Relaxed structures: As

In pure As, one As atom in 32 was replaced by Sn, Te or Bi. All runs used one cell of 32 atoms, in which the atoms and the lattice relaxed.

Sn substituting for As in As (R-3m), 1 in 32, relaxed in PBEsol:
{"group": "R3m", "cell": {"a": 15.149, "c": 10.171}, "sites": [["As", "3a", 0, 0, 0.7281], ["As", "9b", 0.0007, 0.5003, 0.2688], ["As", "9b", 0.0835, 0.1669, 0.9371], ["As", "9b", 0.0871, 0.1741, 0.4002], ["As", "9b", 0.1656, 0.0828, 0.0634], ["As", "9b", 0.166, 0.083, 0.6025], ["As", "9b", 0.1668, 0.3335, 0.0631], ["As", "18c", 0.001, 0.2518, 0.2715], ["As", "18c", 0.0015, 0.2496, 0.7294], ["Sn", "3a", 0, 0, 0.2608]]}

Te substituting for As in As (R-3m), 1 in 32, relaxed in PBEsol:
{"group": "R3m", "cell": {"a": 15.172, "c": 10.248}, "sites": [["As", "3a", 0, 0, 0.7302], ["As", "9b", 0.0004, 0.5002, 0.7299], ["As", "9b", 0.0032, 0.5016, 0.2631], ["As", "9b", 0.0832, 0.1664, 0.9379], ["As", "9b", 0.0899, 0.1797, 0.4059], ["As", "9b", 0.1658, 0.0829, 0.604], ["As", "9b", 0.168, 0.084, 0.0613], ["As", "18c", 0.0006, 0.2521, 0.2726], ["As", "18c", 0.0018, 0.2495, 0.728], ["Te", "3a", 0, 0, 0.2594]]}

Bi substituting for As in As (R-3m), 1 in 32, relaxed in PBEsol:
{"group": "R3m", "cell": {"a": 15.236, "c": 10.239}, "sites": [["As", "3a", 0, 0, 0.7275], ["As", "9b", 0.0005, 0.5002, 0.7296], ["As", "9b", 0.002, 0.501, 0.2691], ["As", "9b", 0.0837, 0.1674, 0.9361], ["As", "9b", 0.0896, 0.1793, 0.403], ["As", "9b", 0.1661, 0.0831, 0.6036], ["As", "9b", 0.1681, 0.0841, 0.058], ["As", "18c", 0.0008, 0.2526, 0.2727], ["As", "18c", 0.0014, 0.2493, 0.729], ["Bi", "3a", 0, 0, 0.2644]]}
